Crystal record: MnPbTeO6 (P312)

The starting structure is a calculated one from the Alexandria database (agm005078379).

How was it computed?
The geometry is from HSE06 (our DFT code, 420 eV cutoff) under symmetry constraints. Values from r2SCAN (our DFT code) follow a separate relaxation.

Computing times, on virtual CPUs of a shared AMD EPYC server
Method | k-points | One run
HSE06 (our DFT code) | 6×6×5 | 1.8 min on 4 CPUs
HSE06 (VASP) | 3×3×3 | not given
r2SCAN (our DFT code) | 6×6×5 | 78 s on 1 CPU
r2SCAN+rVV10 (our DFT code) | 6×6×5 | 38 s on 1 CPU
HISS (our DFT code) | 3×3×3 | 74 s on 1 CPU
PBEsol+DMFT (w2dynamics) | 8×8×6 | not given
One run is the wall time to compute the 9-atom cell from scratch, at fixed geometry with those k-points, plus any analysis of its bands, orbitals and charges, which differs between methods. Semilocal runs correct the energies, forces and stresses of HSE06 (VASP) for a coarse k-mesh, and a single run's time leaves them out. DMFT's k-points and times are for primitive cells, which can have fewer atoms, and one run covers its bands and all the iterations of its loop.

Spin-orbit coupling is left out of the properties listed below, though the crystal holds Pb and Te. The formation energy's elemental references include antiferromagnetic fcc Mn. Bulk MnPbTeO6 was computed with parallel spins. At its relaxed geometry under PBEsol, the lower of two antiparallel starts ends about 15 meV per magnetic atom lower, so the moment, gap and stability given are not the ground state's.

Where are the atoms?
The crystal is trigonal (P312). Its primitive cell in extended XYZ format, in Å:
9
Lattice="5.0826 0 0 -2.5413 4.4017 0 0 0 5.4794" pbc="T T T"
O -0.953 1.683 3.8
O 1.56 2.735 3.8
O -0.607 4.386 3.8
O 0.607 4.386 1.679
O 0.953 1.683 1.679
O -1.56 2.735 1.679
Mn 0 2.934 2.74
Te 2.541 1.467 2.74
Pb 0 0 0

What does the calculation predict?
Property | Method and value
Band gap (eV) | HSE06 gives 2.38, r2SCAN gives 1.65
Formation energy (eV/atom) | HSE06 gives −1.296, r2SCAN gives −1.522
Spin moment per atom (μB) | HSE06 gives 0.33, r2SCAN gives 0.33
Volume per atom (Å³) | HSE06 gives 13.62, r2SCAN gives 13.61

HLE16 in the program VASP disagrees on the band gap, giving 0.80 eV. PBEsol in our DFT code disagrees on the band gap, giving 0.81 eV. Dynamical mean-field theory (PBEsol+DMFT in w2dynamics; U = 6.8 eV and J = 0.76 eV on Mn d; a static U of 8 eV on O p and 2 eV on Te p) describes the paramagnet at 600 K. Such results depend on U and J, and a gap is typically 0.6 eV off. The paramagnet is an insulator, whose states are 24% Mn d just below the gap and 80% just above. It has a gap of about 2.0 eV and unscreened d moments of up to 3.0 μB.

What has been measured?
The measured lattice constant a is 5.101 Å (Kuchugura et al., 2021), while HSE06 gives 5.083 Å. The measured lattice constant c is 5.3951 Å (Kuchugura et al., 2021), while HSE06 gives 5.479 Å. The measured volume per atom is 13.51 Å³ (Kuchugura et al., 2019), while HSE06 gives 13.62 Å³.

What is known of its stability?
At 0 K, PBEsol in our DFT code finds no imaginary vibration at the zone centre.